Relaxed structures: WMo3

A uniaxial stress strained WMo3 along [010]. Positive strain is tensile. Indices refer to the conventional cell of the ordered crystal (Cmmm). On the cubic axes of the simpler crystal in which Mo and W aren't told apart, [010] is of the type <110>. The atoms and the rest of the lattice relaxed, so that the only stress is the imposed one.

WMo3 (Cmmm), -1.5% uniaxial strain along [010], relaxed in PBEsol (VASP):
{"group": "Cmmm", "cell": {"a": 3.152, "b": 4.371, "c": 8.931}, "sites": [["Mo", "2d", 0, 0, 0.5], ["Mo", "4l", 0, 0.5, 0.2508], ["W", "2a", 0, 0, 0]]}

WMo3 (Cmmm), -1.5% uniaxial strain along [010], relaxed in r2SCAN (VASP):
{"group": "Cmmm", "cell": {"a": 3.171, "b": 4.407, "c": 8.982}, "sites": [["Mo", "2d", 0, 0, 0.5], ["Mo", "4l", 0, 0.5, 0.2504], ["W", "2a", 0, 0, 0]]}

WMo3 (Cmmm), -3% uniaxial strain along [010], relaxed in PBEsol (VASP):
{"group": "Cmmm", "cell": {"a": 3.168, "b": 4.304, "c": 8.977}, "sites": [["Mo", "2d", 0, 0, 0.5], ["Mo", "4l", 0, 0.5, 0.2507], ["W", "2a", 0, 0, 0]]}

WMo3 (Cmmm), -3% uniaxial strain along [010], relaxed in r2SCAN (VASP):
{"group": "Cmmm", "cell": {"a": 3.185, "b": 4.34, "c": 9.035}, "sites": [["Mo", "2d", 0, 0, 0.5], ["Mo", "4l", 0, 0.5, 0.2503], ["W", "2a", 0, 0, 0]]}

WMo3 (Cmmm), -4.5% uniaxial strain along [010], relaxed in PBEsol (VASP):
{"group": "Cmmm", "cell": {"a": 3.184, "b": 4.237, "c": 9.027}, "sites": [["Mo", "2d", 0, 0, 0.5], ["Mo", "4l", 0, 0.5, 0.2505], ["W", "2a", 0, 0, 0]]}

WMo3 (Cmmm), -4.5% uniaxial strain along [010], relaxed in r2SCAN (VASP):
{"group": "Cmmm", "cell": {"a": 3.201, "b": 4.273, "c": 9.093}, "sites": [["Mo", "2d", 0, 0, 0.5], ["Mo", "4l", 0, 0.5, 0.2502], ["W", "2a", 0, 0, 0]]}

WMo3 (Cmmm), -4.5% uniaxial strain along [010], other dimensions held, relaxed in PBEsol (VASP):
{"group": "Cmmm", "cell": {"a": 3.138, "b": 4.237, "c": 8.882}, "sites": [["Mo", "2d", 0, 0, 0.5], ["Mo", "4l", 0, 0.5, 0.2509], ["W", "2a", 0, 0, 0]]}

WMo3 (Cmmm), -4.5% uniaxial strain along [010], other dimensions held, relaxed in r2SCAN (VASP):
{"group": "Cmmm", "cell": {"a": 3.159, "b": 4.273, "c": 8.931}, "sites": [["Mo", "2d", 0, 0, 0.5], ["Mo", "4l", 0, 0.5, 0.2506], ["W", "2a", 0, 0, 0]]}
